Relaxed structures: K3YCl6

In K3YCl6, one Cl atom in 18 was replaced by F or I. All runs used one cell of 30 atoms, in which the atoms and the lattice relaxed.

F substituting for Cl in K3YCl6 (R-3), 1 in 18, relaxed in PBEsol:
30
Lattice="7.7428 0.0723 0.0969 -3.8089 6.5713 -0.1827 0.2327 -0.3727 18.1468" pbc="T T T"
K 3.899 2.214 0.901
Cl -2.043 4.592 1.368
Cl 1.323 6.042 1.354
Cl 0.888 2.433 1.517
Y 0.027 4.433 2.964
Cl -0.795 6.466 4.403
Cl -1.282 2.833 4.574
Cl 2.086 4.284 4.581
K -0.012 0.121 5.069
K 3.81 2.322 6.216
K 0.006 4.641 7.001
Cl 4.72 4.943 7.301
Cl 1.165 1.895 7.826
Cl 5.517 0.525 8.113
Y 0.067 -0.009 9.283
Cl -1.47 6.026 10.321
Cl 2.971 4.594 10.499
F -0.547 1.288 10.814
K 4.412 1.733 10.977
K 0.253 3.744 11.67
K 4.153 6.225 13.021
Cl 1.087 6.338 13.318
Cl 2.044 2.052 13.479
Cl 5.455 3.427 13.466
Y 4.138 1.758 15.004
Cl 2.86 0.122 16.612
Cl 6.256 1.526 16.551
Cl 3.337 3.721 16.551
K 0.3 3.931 17.018
K 4.185 6.227 18.036

F substituting for Cl in K3YCl6 (R-3), 1 in 18, relaxed in HSE06:
30
Lattice="7.8372 0.0687 0.092 -3.859 6.6489 -0.1798 0.2193 -0.3677 18.5489" pbc="T T T"
K 3.946 2.241 0.919
Cl -2.067 4.658 1.436
Cl 1.337 6.113 1.418
Cl 0.891 2.474 1.563
Y 0.027 4.485 3.032
Cl -0.794 6.529 4.494
Cl -1.284 2.858 4.648
Cl 2.102 4.325 4.66
K 0 0.103 5.157
K 3.859 2.351 6.345
K 0.001 4.685 7.151
Cl 4.762 5.012 7.478
Cl 1.173 1.914 8.016
Cl 5.575 0.532 8.303
Y 0.055 0 9.478
Cl -1.524 6.105 10.546
Cl 2.98 4.67 10.71
F -0.556 1.308 11.007
K 4.454 1.754 11.215
K 0.242 3.792 11.957
K 4.185 6.291 13.286
Cl 4.943 -0.211 13.823
Cl 2.043 2.073 13.824
Cl 5.486 3.457 13.77
Y 4.169 1.786 15.342
Cl 6.304 1.561 16.904
Cl 3.365 3.767 16.902
Cl 2.891 0.133 16.967
K 0.291 3.989 17.408
K 4.216 6.31 18.43

I substituting for Cl in K3YCl6 (R-3), 1 in 18, relaxed in PBEsol:
30
Lattice="7.7635 -0.0429 -0.0529 -3.919 6.8176 0.1294 -0.1271 0.2852 18.536" pbc="T T T"
K 0.009 0.022 0.009
K 3.884 2.239 1.032
Cl 0.826 2.584 1.568
Cl -2.117 4.787 1.627
Cl 1.244 6.245 1.65
Y -0.006 4.501 3.172
Cl -1.26 2.757 4.67
Cl 2.104 4.204 4.687
Cl -0.855 6.397 4.763
K 3.849 6.707 5.168
K 3.917 2.173 6.148
K -0.043 4.381 7.254
Cl 1.285 1.57 7.512
Cl 1.767 6.881 7.62
Cl 4.654 4.732 7.801
Y 3.836 6.754 9.201
I -0.962 2.546 10.476
Cl 2.444 5.395 10.955
Cl -1.945 6.792 10.973
K 3.529 2.579 11.484
K -0.13 4.978 12.665
K -0.126 0.334 13.26
Cl 4.637 0.729 13.909
Cl 1.601 2.794 14.003
Cl 4.93 4.338 13.972
Y 3.74 2.601 15.53
Cl 2.53 0.839 17.048
Cl 5.842 2.349 17.068
Cl 2.874 4.504 17.107
K -0.153 4.859 17.719

I substituting for Cl in K3YCl6 (R-3), 1 in 18, relaxed in r2SCAN:
30
Lattice="7.821 -0.0453 -0.0536 -3.9497 6.8872 0.1268 -0.1292 0.2786 18.637" pbc="T T T"
K 0.011 0.025 0.006
K 3.918 2.26 1.081
Cl 0.821 2.606 1.569
Cl -2.135 4.854 1.633
Cl 1.269 6.303 1.662
Y -0.005 4.544 3.184
Cl -1.286 2.787 4.682
Cl 2.124 4.223 4.702
Cl -0.851 6.463 4.784
K 3.872 6.769 5.146
K 3.946 2.189 6.186
K -0.048 4.417 7.306
Cl 1.292 1.573 7.539
Cl 1.773 6.942 7.647
Cl 4.674 4.772 7.833
Y 3.858 6.816 9.24
I -0.967 2.565 10.545
Cl 2.459 5.441 11.011
Cl -1.955 6.844 11.019
K 3.539 2.596 11.53
K -0.13 5.027 12.731
K -0.124 0.328 13.362
Cl 4.659 0.729 13.988
Cl 1.606 2.83 14.089
Cl 4.977 4.374 14.058
Y 3.768 2.623 15.622
Cl 2.544 0.846 17.147
Cl 5.889 2.356 17.165
Cl 2.903 4.546 17.209
K -0.156 4.905 17.786

I substituting for Cl in K3YCl6 (R-3), 1 in 18, relaxed in HSE06:
30
Lattice="7.8533 -0.0453 -0.0495 -3.9659 6.9051 0.1255 -0.1179 0.2767 18.9396" pbc="T T T"
K 0.009 0.022 0.009
K 3.931 2.266 1.048
Cl 0.834 2.625 1.617
Cl -2.133 4.845 1.675
Cl 1.252 6.316 1.702
Y -0.006 4.555 3.234
Cl -1.272 2.798 4.745
Cl 2.123 4.257 4.758
Cl -0.865 6.465 4.838
K 3.89 6.791 5.287
K 3.96 2.194 6.278
K -0.043 4.437 7.401
Cl 1.296 1.58 7.697
Cl 1.794 6.968 7.812
Cl 4.704 4.799 7.984
Y 3.884 6.834 9.4
I -0.97 2.553 10.715
Cl 2.499 5.449 11.17
Cl -1.966 6.877 11.177
K 3.576 2.598 11.747
K -0.125 5.036 12.926
K -0.117 0.328 13.551
Cl 4.691 0.732 14.234
Cl 1.64 2.823 14.323
Cl 4.997 4.383 14.312
Y 3.793 2.623 15.868
Cl 2.574 0.846 17.399
Cl 5.914 2.367 17.417
Cl 2.917 4.539 17.459
K -0.147 4.911 18.105
